Relaxed structures: Hf3S2SeTe3

Sheets with different numbers of (0001) layers were taken from layered Hf3S2SeTe3, stacked as in the bulk. Each sheet stands free in vacuum, and its atoms and in-plane lattice relaxed.

A sheet of Hf3S2SeTe3 (R3), 1 layer, relaxed in r2SCAN+D3(BJ):
9
Lattice="6.6309 0 0 -3.3154 5.7425 0 0 0 16.3833" pbc="T T F"
Se 3.315 1.914 6.527
S 0 0 6.711
S 0 3.828 6.711
Hf 1.076 1.914 7.989
Hf -2.196 3.853 7.989
Hf 1.119 5.718 7.989
Te 2.218 0.014 9.847
Te 5.51 1.914 9.847
Te 2.218 3.815 9.847

A sheet of Hf3S2SeTe3 (R3), 1 layer, relaxed in rVV10:
9
Lattice="6.6746 0 0 -3.3373 5.7803 0 0 0 16.3833" pbc="T T F"
Se 3.337 1.927 6.491
S 0 0 6.687
S 0 3.854 6.687
Hf 1.082 1.927 7.981
Hf -2.21 3.88 7.981
Hf 1.128 5.754 7.981
Te 2.233 0.014 9.883
Te 5.546 1.927 9.883
Te 2.233 3.839 9.883

A sheet of Hf3S2SeTe3 (R3), 2 layers, relaxed in r2SCAN+D3(BJ):
18
Lattice="6.623 0 0 -3.3115 5.7357 0 0 0 22.8164" pbc="T T F"
Se 3.312 1.912 6.515
S 0 0 6.699
S 0 3.824 6.7
Hf 1.075 1.913 7.981
Hf -2.193 3.849 7.981
Hf 1.118 5.71 7.981
Te 2.213 0.017 9.837
Te 5.502 1.908 9.837
Te 2.219 3.81 9.837
Se 0 3.824 12.979
S 0 0 13.146
S 3.312 1.912 13.147
Hf 4.431 0.028 14.433
Hf 1.12 1.884 14.433
Hf 4.383 3.824 14.433
Te -1.096 1.926 16.29
Te 2.191 3.824 16.29
Te -1.096 5.722 16.29

A sheet of Hf3S2SeTe3 (R3), 2 layers, relaxed in rVV10:
18
Lattice="6.6728 0 0 -3.3364 5.7788 0 0 0 22.8164" pbc="T T F"
Se 3.336 1.926 6.48
S 0 0 6.676
S 0 3.853 6.677
Hf 1.081 1.927 7.973
Hf -2.208 3.879 7.973
Hf 1.127 5.751 7.973
Te 2.23 0.019 9.874
Te 5.542 1.921 9.874
Te 2.238 3.838 9.874
Se 0 3.853 12.943
S 0 0 13.118
S 3.336 1.926 13.12
Hf 4.466 0.03 14.426
Hf 1.13 1.896 14.426
Hf 4.413 3.853 14.426
Te -1.103 1.941 16.327
Te 2.207 3.853 16.327
Te -1.103 5.764 16.327

A sheet of Hf3S2SeTe3 (R3), 4 layers, relaxed in r2SCAN+D3(BJ):
36
Lattice="6.6186 0 0 -3.3093 5.7319 0 0 0 35.6826" pbc="T T F"
Se 3.309 1.911 6.514
S 0 0 6.697
S 0 3.821 6.698
Hf 1.074 1.911 7.981
Hf -2.191 3.846 7.981
Hf 1.117 5.707 7.981
Te 2.212 0.017 9.838
Te 5.498 1.907 9.838
Te 2.218 3.808 9.838
Se 0 3.821 12.968
S 0 0 13.135
S 3.309 1.911 13.136
Hf 4.429 0.028 14.424
Hf 1.119 1.882 14.424
Hf 4.38 3.822 14.424
Te -1.097 1.928 16.278
Te 2.188 3.818 16.278
Te -1.091 5.718 16.278
Se 0 0 19.403
S 3.309 1.911 19.569
S 0 3.821 19.571
Hf 4.38 0.001 20.859
Hf 1.12 1.938 20.859
Hf 4.428 3.793 20.859
Te -1.091 1.897 22.713
Te 2.212 3.839 22.713
Te -1.121 5.728 22.713
Se 3.309 1.911 25.845
S 0 0 26.013
S 0 3.821 26.011
Hf 1.071 1.911 27.299
Hf -2.19 3.849 27.299
Hf 1.119 5.704 27.299
Te 2.214 0.014 29.158
Te 5.499 1.911 29.158
Te 2.214 3.807 29.158

A sheet of Hf3S2SeTe3 (R3), 4 layers, relaxed in rVV10:
36
Lattice="6.672 0 0 -3.336 5.7781 0 0 0 35.6826" pbc="T T F"
Se 3.336 1.926 6.48
S 0 0 6.676
S 0 3.852 6.676
Hf 1.081 1.927 7.972
Hf -2.208 3.879 7.972
Hf 1.127 5.751 7.972
Te 2.229 0.019 9.874
Te 5.541 1.921 9.874
Te 2.238 3.838 9.874
Se 0 3.852 12.932
S 0 0 13.107
S 3.336 1.926 13.109
Hf 4.467 0.031 14.417
Hf 1.129 1.894 14.417
Hf 4.412 3.853 14.417
Te -1.106 1.946 16.316
Te 2.204 3.847 16.316
Te -1.098 5.763 16.316
Se 0 0 19.367
S 3.336 1.926 19.542
S 0 3.852 19.544
Hf 4.412 0.001 20.852
Hf 1.131 1.957 20.852
Hf 4.465 3.82 20.852
Te -1.098 1.911 22.75
Te 2.23 3.872 22.75
Te -1.132 5.773 22.75
Se 3.336 1.926 25.809
S 0 0 25.986
S 0 3.852 25.984
Hf 1.077 1.926 27.292
Hf -2.206 3.882 27.292
Hf 1.129 5.748 27.292
Te 2.233 0.015 29.194
Te 5.542 1.926 29.194
Te 2.233 3.837 29.194
